Relaxed structures: Ga2Al2N3As

One point defect at a time was put into Ga2Al2N3As: As-on-Ga antisite (site 3 of 4); Ga vacancy (site 4 of 4); Al-on-Ga antisite (site 4 of 4). The perfect cell has 32 atoms. Its lattice was held, and the atoms relaxed.

Ga2Al2N3As (Cm), relaxed in r2SCAN:
{"group": "Cm", "cell": {"a": 22.578, "b": 3.329, "c": 5.878, "beta": 104.5}, "sites": [["Al", "2a", 0.1155, 0.5, 0.9059], ["Al", "2a", 0.2706, 0.5, 0.4426], ["Al", "2a", 0.3764, 0.5, 0.2067], ["Al", "2a", 0.4876, 0.5, 0.6848], ["As", "2a", 0.0273, 0, 0.3611], ["As", "2a", 0.1648, 0.5, 0.3059], ["Ga", "2a", 0.1329, 0, 0.5062], ["Ga", "2a", 0.2535, 0, 0.9368], ["Ga", "2a", 0.373, 0, 0.7184], ["Ga", "2a", 0.4886, 0, 0.1064], ["N", "2a", 0.0226, 0.5, 0.8308], ["N", "2a", 0.1543, 0, 0.8399], ["N", "2a", 0.2851, 0, 0.6263], ["N", "2a", 0.2885, 0.5, 0.1288], ["N", "2a", 0.3992, 0, 0.068], ["N", "2a", 0.4001, 0.5, 0.5714]]}

Ga2Al2N3As (started in Cm), relaxed in PBEsol (doubtful: it relaxed to a cell whose proportions differ from the given one's by over 8%):
32
Lattice="0 -6.6208 0 -1.576 3.3104 5.6793 -9.7923 1.6552 -5.618" pbc="T T T"
Ga -9.732 -3.311 -4.898
Ga -9.732 -0.001 -4.898
N -7.93 -3.31 -4.101
N -7.93 0 -4.101
Al -7.703 -1.655 -3.052
Al -7.703 1.655 -3.052
N -5.857 -4.966 -2.506
N -5.857 -1.655 -2.506
Al -10.614 -1.655 -1.587
Al -10.614 1.655 -1.587
N -8.72 -1.655 -1.245
N -8.72 1.655 -1.245
Al -6.006 -1.655 -0.523
Al -6.006 1.655 -0.523
As -3.704 -4.966 -0.143
As -3.704 -1.655 -0.143
Ga -8.433 0 -0.099
Ga -8.433 3.311 -0.099
N -6.566 -3.31 0.374
N -6.566 0 0.374
Ga -3.42 -3.31 1.385
Ga -3.42 0 1.385
As -1.121 -3.311 1.743
As -1.121 -0.001 1.743
Ga -6.442 0 2.485
Ga -6.442 3.311 2.485
N -4.358 -3.31 3.037
N -4.358 0 3.037
Al -3.669 -1.655 3.832
Al -3.669 1.655 3.832
N -1.75 -1.655 4.454
N -1.75 1.655 4.454

A neutral As-on-Ga antisite (site 3 of 4) in Ga2Al2N3As (Cm), 32-atom cell, relaxed in r2SCAN (doubtful: the result may have an error that comes from the set-up or the analysis):
32
Lattice="0 -6.6585 0 -1.5615 3.3293 5.6671 -9.7857 1.6646 -5.6291" pbc="T T T"
Ga -9.655 -3.561 -4.955
Ga -9.69 -0.046 -4.958
N -7.87 -3.417 -4.118
N -7.894 0 -4.113
Al -7.741 -1.711 -3.102
Al -7.656 1.629 -3.043
N -5.912 -1.719 -2.517
N -5.826 -5.018 -2.449
Al -10.601 -1.711 -1.715
Al -10.628 1.61 -1.609
N -8.721 -1.693 -1.283
N -8.739 1.639 -1.271
Al -6.043 -1.691 -0.546
Al -5.923 1.684 -0.478
As -3.751 -1.428 -0.207
Ga -8.407 -0.016 -0.144
Ga -8.424 3.304 -0.137
As -3.625 -4.623 0.069
N -6.54 0.004 0.344
N -6.572 -3.333 0.363
Ga -3.408 0.192 1.362
As -0.918 -3.487 1.588
As -3.268 -2.847 1.608
As -1.139 -0.139 1.744
Ga -6.446 -0.02 2.465
Ga -6.484 3.28 2.498
N -4.376 -0.002 3
N -4.565 3.284 3.112
Al -3.684 -1.663 3.815
Al -3.709 1.636 3.804
N -1.724 -1.754 4.414
N -1.76 1.645 4.38

A neutral As-on-Ga antisite (site 3 of 4) in Ga2Al2N3As (Cm), 32-atom cell, relaxed in PBEsol (doubtful: it relaxed to a cell whose proportions differ from the given one's by over 8%):
32
Lattice="0 -6.6208 0 -1.576 3.3104 5.6793 -9.7923 1.6552 -5.618" pbc="T T T"
Ga -9.672 -3.602 -4.936
Ga -9.714 -0.107 -4.931
N -7.893 -3.408 -4.106
N -7.919 -0.024 -4.1
Al -7.75 -1.716 -3.082
Al -7.672 1.601 -3.025
N -5.913 -1.72 -2.512
N -5.831 -5.008 -2.444
Al -10.608 -1.716 -1.676
Al -10.632 1.589 -1.575
N -8.72 -1.693 -1.258
N -8.737 1.618 -1.248
Al -6.056 -1.688 -0.532
Al -5.937 1.656 -0.468
As -3.764 -1.268 -0.292
Ga -8.422 -0.026 -0.11
Ga -8.438 3.274 -0.102
As -3.635 -4.522 0.035
N -6.578 -3.323 0.397
N -6.555 -0.007 0.384
Ga -3.438 0.275 1.381
As -3.289 -2.725 1.55
As -0.992 -3.539 1.614
As -1.185 -0.198 1.765
Ga -6.46 -0.03 2.494
Ga -6.482 3.256 2.518
N -4.399 0.012 3.017
N -4.507 3.301 3.078
Al -3.681 -1.632 3.839
Al -3.674 1.645 3.797
N -1.741 -1.754 4.434
N -1.76 1.616 4.41

A neutral Ga vacancy (site 4 of 4) in Ga2Al2N3As (Cm), 32-atom cell, relaxed in r2SCAN (doubtful: the result may have an error that comes from the set-up or the analysis):
31
Lattice="0 -6.6585 0 -1.5615 3.3293 5.6671 -9.7857 1.6646 -5.6291" pbc="T T T"
Ga -9.737 -0.007 -4.948
N -7.996 -0.012 -4.065
N -7.602 -3.318 -3.883
Al -7.768 -1.635 -2.976
Al -7.808 1.641 -2.998
N -5.936 -5.089 -2.446
N -5.899 -1.589 -2.412
Al -10.64 -1.665 -1.674
Al -10.687 1.653 -1.708
N -8.787 -1.668 -1.214
N -8.817 1.661 -1.217
Al -6.022 -1.647 -0.47
Al -6.054 1.632 -0.501
As -3.704 -5.021 -0.208
Ga -8.593 0.002 -0.11
Ga -8.477 3.322 -0.091
As -3.667 -1.629 -0.029
N -6.656 -0.005 0.327
N -6.591 -3.339 0.374
Ga -3.231 -3.417 1.446
Ga -3.121 0.095 1.498
As -0.863 -3.758 1.589
As -0.759 0.474 1.551
Ga -7.148 -0.007 2.293
Ga -6.434 3.318 2.505
N -4.299 -3.347 3.012
N -4.019 0.042 3.103
Al -3.568 -1.645 3.747
Al -3.64 1.669 3.875
N -1.712 -1.694 4.016
N -1.742 1.682 4.449

A neutral Ga vacancy (site 4 of 4) in Ga2Al2N3As (Cm), 32-atom cell, relaxed in PBEsol (doubtful: it relaxed to a cell whose proportions differ from the given one's by over 8%):
31
Lattice="0 -6.6208 0 -1.576 3.3104 5.6793 -9.7923 1.6552 -5.618" pbc="T T T"
Ga -9.752 -0.003 -4.925
N -7.989 0 -4.059
N -7.822 -3.3 -3.938
Al -7.734 -1.675 -3
Al -7.743 1.683 -3.022
N -5.867 -5.004 -2.468
N -5.848 -1.62 -2.429
Al -10.664 -1.638 -1.657
Al -10.661 1.633 -1.654
N -8.783 -1.638 -1.191
N -8.772 1.644 -1.194
Al -6.052 -1.64 -0.469
Al -6.099 1.639 -0.504
As -3.742 -4.944 -0.203
Ga -8.498 3.317 -0.074
As -3.692 -1.672 -0.025
Ga -8.572 -0.001 0.009
N -6.608 -3.312 0.397
N -6.617 0.001 0.397
Ga -3.183 -3.401 1.505
Ga -3.223 0.096 1.482
As -0.83 -3.767 1.598
As -0.862 0.433 1.599
Ga -6.575 0.005 2.459
Ga -6.452 3.303 2.5
N -4.36 0.03 3.011
N -4.358 3.282 3.016
Al -3.662 -1.646 3.738
Al -3.708 1.646 3.868
N -1.798 -1.658 3.994
N -1.795 1.653 4.447

A neutral Al-on-Ga antisite (site 4 of 4) in Ga2Al2N3As (Cm), 32-atom cell, relaxed in r2SCAN (doubtful: the result may have an error that comes from the set-up or the analysis):
32
Lattice="0 -6.6585 0 -1.5615 3.3293 5.6671 -9.7857 1.6646 -5.6291" pbc="T T T"
Al -9.684 -3.328 -4.912
Ga -9.742 -0.001 -4.889
N -7.955 -3.329 -4.14
N -7.921 0 -4.113
Al -7.695 -1.667 -3.076
Al -7.696 1.667 -3.076
N -5.854 -4.99 -2.525
N -5.852 -1.668 -2.525
Al -10.614 -1.667 -1.613
Al -10.613 1.667 -1.612
N -8.72 -1.668 -1.277
N -8.719 1.668 -1.276
Al -5.988 -1.666 -0.542
Al -5.992 1.666 -0.543
As -3.713 -4.996 -0.108
As -3.703 -1.664 -0.121
Ga -8.421 -0.001 -0.146
Ga -8.425 3.33 -0.133
N -6.562 -3.328 0.336
N -6.564 -0.001 0.335
Ga -3.388 -3.324 1.38
Ga -3.384 -0.007 1.382
As -1.096 -3.357 1.738
As -1.093 0.027 1.738
Ga -6.422 -0.001 2.454
Ga -6.427 3.331 2.452
N -4.323 -3.325 3.033
N -4.322 -0.005 3.033
Al -3.672 1.665 3.837
Al -3.672 -1.665 3.856
N -1.722 -1.664 4.521
N -1.743 1.665 4.456

A neutral Al-on-Ga antisite (site 4 of 4) in Ga2Al2N3As (Cm), 32-atom cell, relaxed in PBEsol (doubtful: it relaxed to a cell whose proportions differ from the given one's by over 8%):
32
Lattice="0 -6.6208 0 -1.576 3.3104 5.6793 -9.7923 1.6552 -5.618" pbc="T T T"
Al -9.686 -3.31 -4.914
Ga -9.745 -0.002 -4.892
N -7.962 -3.31 -4.129
N -7.932 0 -4.105
Al -7.707 -1.658 -3.062
Al -7.709 1.658 -3.062
N -5.862 -4.962 -2.512
N -5.86 -1.659 -2.512
Al -10.617 -1.657 -1.592
Al -10.616 1.657 -1.592
N -8.719 -1.658 -1.256
N -8.718 1.658 -1.255
Al -6.009 -1.656 -0.527
Al -6.012 1.657 -0.528
As -3.714 -4.966 -0.126
As -3.706 -1.654 -0.143
Ga -8.431 0 -0.115
Ga -8.436 3.311 -0.102
N -6.57 -3.309 0.372
N -6.571 -0.001 0.371
Ga -3.416 -3.301 1.394
Ga -3.412 -0.009 1.395
As -1.117 -3.34 1.74
As -1.114 0.028 1.74
Ga -6.44 -0.002 2.485
Ga -6.445 3.312 2.483
N -4.353 -3.305 3.047
N -4.351 -0.005 3.047
Al -3.667 1.656 3.834
Al -3.665 -1.655 3.858
N -1.734 -1.655 4.518
N -1.754 1.655 4.453
